Relaxed structures: Hf2CSn

One point defect at a time was put into Hf2CSn: Hf-on-Sn antisite; Hf vacancy. The perfect cell has 32 atoms. Its lattice was held, and the atoms relaxed.

A neutral Hf-on-Sn antisite in Hf2CSn (P63/mmc), 32-atom cell, relaxed in r2SCAN (VASP):
{"group": "P-6m2", "cell": {"a": 6.66, "c": 14.381}, "sites": [["C", "2h", "1/3", "2/3", 0.2469], ["C", "6n", 0.3359, 0.1679, 0.2462], ["Hf", "1b", 0, 0, 0.5], ["Hf", "2g", 0, 0, 0.162], ["Hf", "2i", "2/3", "1/3", 0.3344], ["Hf", "6n", 0.1646, 0.3292, 0.3313], ["Hf", "6n", 0.5004, 0.0007, 0.1634], ["Sn", "1e", "2/3", "1/3", 0], ["Sn", "3j", 0.1669, 0.3338, 0], ["Sn", "3k", 0.0032, 0.5016, 0.5]]}

A neutral Hf-on-Sn antisite in Hf2CSn (P63/mmc), 32-atom cell, relaxed in PBEsol (VASP):
{"group": "P-6m2", "cell": {"a": 6.6, "c": 14.357}, "sites": [["C", "2h", "1/3", "2/3", 0.2477], ["C", "6n", 0.3352, 0.1676, 0.2471], ["Hf", "1b", 0, 0, 0.5], ["Hf", "2g", 0, 0, 0.1625], ["Hf", "2i", "2/3", "1/3", 0.3348], ["Hf", "6n", 0.1652, 0.3304, 0.3325], ["Hf", "6n", 0.5004, 0.0007, 0.1637], ["Sn", "1e", "2/3", "1/3", 0], ["Sn", "3j", 0.1668, 0.3335, 0], ["Sn", "3k", 0.0018, 0.5009, 0.5]]}

A neutral Hf vacancy in Hf2CSn (P63/mmc), 32-atom cell, relaxed in r2SCAN (VASP):
{"group": "P3m1", "cell": {"a": 6.66, "c": 14.381}, "sites": [["C", "1b", "1/3", "2/3", 0.0032], ["C", "1b", "1/3", "2/3", 0.5013], ["C", "3d", 0.3341, 0.1671, 0.5002], ["C", "3d", 0.3489, 0.1745, 0.996], ["Hf", "1a", 0, 0, 0.416], ["Hf", "1c", "2/3", "1/3", 0.5856], ["Hf", "1c", "2/3", "1/3", 0.9104], ["Hf", "3d", 0.0015, 0.5008, 0.416], ["Hf", "3d", 0.1619, 0.3238, 0.9203], ["Hf", "3d", 0.1666, 0.3331, 0.5849], ["Hf", "3d", 0.5026, 0.0051, 0.0832], ["Sn", "1a", 0, 0, 0.7514], ["Sn", "1c", "2/3", "1/3", 0.2496], ["Sn", "3d", 0.0043, 0.5022, 0.7508], ["Sn", "3d", 0.1627, 0.3254, 0.2478]]}
